Relaxed structures: HfTi3Si4

A uniaxial stress strained HfTi3Si4 along [100]. Positive strain is tensile. Indices refer to the conventional cell of the ordered crystal (P21/m). The atoms and the rest of the lattice relaxed, so that the only stress is the imposed one.

HfTi3Si4 (P21/m), relaxed in r2SCAN (VASP):
{"group": "P2_1/m", "cell": {"a": 5.059, "b": 3.667, "c": 13.226, "beta": 90.45}, "sites": [["Hf", "2e", 0.3732, 0.25, 0.4085], ["Si", "2e", 0.1372, 0.75, 0.525], ["Si", "2e", 0.1437, 0.75, 0.0216], ["Si", "2e", 0.3498, 0.75, 0.7771], ["Si", "2e", 0.3586, 0.75, 0.2631], ["Ti", "2e", 0.124, 0.25, 0.6656], ["Ti", "2e", 0.1306, 0.25, 0.1587], ["Ti", "2e", 0.3702, 0.25, 0.915]]}

HfTi3Si4 (P21/m), relaxed in PBE (VASP):
{"group": "P2_1/m", "cell": {"a": 5.078, "b": 3.682, "c": 13.28, "beta": 90.46}, "sites": [["Hf", "2e", 0.3729, 0.25, 0.4084], ["Si", "2e", 0.1378, 0.75, 0.5254], ["Si", "2e", 0.145, 0.75, 0.0216], ["Si", "2e", 0.3482, 0.75, 0.7773], ["Si", "2e", 0.3574, 0.75, 0.2628], ["Ti", "2e", 0.1239, 0.25, 0.6657], ["Ti", "2e", 0.131, 0.25, 0.1584], ["Ti", "2e", 0.3698, 0.25, 0.915]]}

HfTi3Si4 (P21/m), -0.75% uniaxial strain along [100], relaxed in r2SCAN (VASP):
{"group": "P2_1/m", "cell": {"a": 5.021, "b": 3.672, "c": 13.252, "beta": 90.46}, "sites": [["Hf", "2e", 0.3726, 0.25, 0.4079], ["Si", "2e", 0.1378, 0.75, 0.5246], ["Si", "2e", 0.1442, 0.75, 0.0214], ["Si", "2e", 0.3491, 0.75, 0.7769], ["Si", "2e", 0.3581, 0.75, 0.2629], ["Ti", "2e", 0.1246, 0.25, 0.665], ["Ti", "2e", 0.1316, 0.25, 0.1581], ["Ti", "2e", 0.3694, 0.25, 0.9145]]}

HfTi3Si4 (P21/m), -0.75% uniaxial strain along [100], relaxed in PBE (VASP):
{"group": "P2_1/m", "cell": {"a": 5.04, "b": 3.687, "c": 13.307, "beta": 90.47}, "sites": [["Hf", "2e", 0.3723, 0.25, 0.4078], ["Si", "2e", 0.1384, 0.75, 0.5249], ["Si", "2e", 0.1455, 0.75, 0.0214], ["Si", "2e", 0.3476, 0.75, 0.7772], ["Si", "2e", 0.357, 0.75, 0.2627], ["Ti", "2e", 0.1245, 0.25, 0.6652], ["Ti", "2e", 0.132, 0.25, 0.1578], ["Ti", "2e", 0.369, 0.25, 0.9145]]}

HfTi3Si4 (P21/m), -1.5% uniaxial strain along [100], relaxed in r2SCAN (VASP):
{"group": "P2_1/m", "cell": {"a": 4.983, "b": 3.678, "c": 13.281, "beta": 90.47}, "sites": [["Hf", "2e", 0.372, 0.25, 0.4072], ["Si", "2e", 0.1384, 0.75, 0.5241], ["Si", "2e", 0.1448, 0.75, 0.0211], ["Si", "2e", 0.3483, 0.75, 0.7767], ["Si", "2e", 0.3576, 0.75, 0.2627], ["Ti", "2e", 0.1252, 0.25, 0.6644], ["Ti", "2e", 0.1326, 0.25, 0.1575], ["Ti", "2e", 0.3685, 0.25, 0.914]]}

HfTi3Si4 (P21/m), -1.5% uniaxial strain along [100], relaxed in PBE (VASP):
{"group": "P2_1/m", "cell": {"a": 5.002, "b": 3.692, "c": 13.337, "beta": 90.48}, "sites": [["Hf", "2e", 0.3717, 0.25, 0.4071], ["Si", "2e", 0.139, 0.75, 0.5244], ["Si", "2e", 0.1461, 0.75, 0.0212], ["Si", "2e", 0.3468, 0.75, 0.777], ["Si", "2e", 0.3564, 0.75, 0.2624], ["Ti", "2e", 0.1252, 0.25, 0.6645], ["Ti", "2e", 0.133, 0.25, 0.1572], ["Ti", "2e", 0.3681, 0.25, 0.914]]}

HfTi3Si4 (P21/m), -2.25% uniaxial strain along [100], relaxed in r2SCAN (VASP):
{"group": "P2_1/m", "cell": {"a": 4.945, "b": 3.683, "c": 13.314, "beta": 90.48}, "sites": [["Hf", "2e", 0.3714, 0.25, 0.4065], ["Si", "2e", 0.1392, 0.75, 0.5236], ["Si", "2e", 0.1455, 0.75, 0.0209], ["Si", "2e", 0.3475, 0.75, 0.7765], ["Si", "2e", 0.357, 0.75, 0.2625], ["Ti", "2e", 0.1259, 0.25, 0.6638], ["Ti", "2e", 0.1336, 0.25, 0.1569], ["Ti", "2e", 0.3677, 0.25, 0.9134]]}

HfTi3Si4 (P21/m), -2.25% uniaxial strain along [100], relaxed in PBE (VASP):
{"group": "P2_1/m", "cell": {"a": 4.964, "b": 3.697, "c": 13.37, "beta": 90.5}, "sites": [["Hf", "2e", 0.371, 0.25, 0.4063], ["Si", "2e", 0.1398, 0.75, 0.5239], ["Si", "2e", 0.1467, 0.75, 0.0209], ["Si", "2e", 0.346, 0.75, 0.7767], ["Si", "2e", 0.3558, 0.75, 0.2622], ["Ti", "2e", 0.1259, 0.25, 0.6639], ["Ti", "2e", 0.134, 0.25, 0.1565], ["Ti", "2e", 0.3672, 0.25, 0.9134]]}

HfTi3Si4 (P21/m), -2.25% uniaxial strain along [100], other dimensions held, relaxed in r2SCAN (VASP):
{"group": "P2_1/m", "cell": {"a": 4.945, "b": 3.667, "c": 13.226, "beta": 90.44}, "sites": [["Hf", "2e", 0.3718, 0.25, 0.4069], ["Si", "2e", 0.1387, 0.75, 0.5239], ["Si", "2e", 0.1452, 0.75, 0.021], ["Si", "2e", 0.3476, 0.75, 0.7767], ["Si", "2e", 0.3575, 0.75, 0.2625], ["Ti", "2e", 0.1255, 0.25, 0.6642], ["Ti", "2e", 0.1333, 0.25, 0.1572], ["Ti", "2e", 0.3681, 0.25, 0.9138]]}

HfTi3Si4 (P21/m), -2.25% uniaxial strain along [100], other dimensions held, relaxed in PBE (VASP):
{"group": "P2_1/m", "cell": {"a": 4.964, "b": 3.682, "c": 13.28, "beta": 90.45}, "sites": [["Hf", "2e", 0.3714, 0.25, 0.4067], ["Si", "2e", 0.1393, 0.75, 0.5242], ["Si", "2e", 0.1464, 0.75, 0.0211], ["Si", "2e", 0.3461, 0.75, 0.7769], ["Si", "2e", 0.3563, 0.75, 0.2622], ["Ti", "2e", 0.1254, 0.25, 0.6644], ["Ti", "2e", 0.1337, 0.25, 0.1569], ["Ti", "2e", 0.3677, 0.25, 0.9138]]}
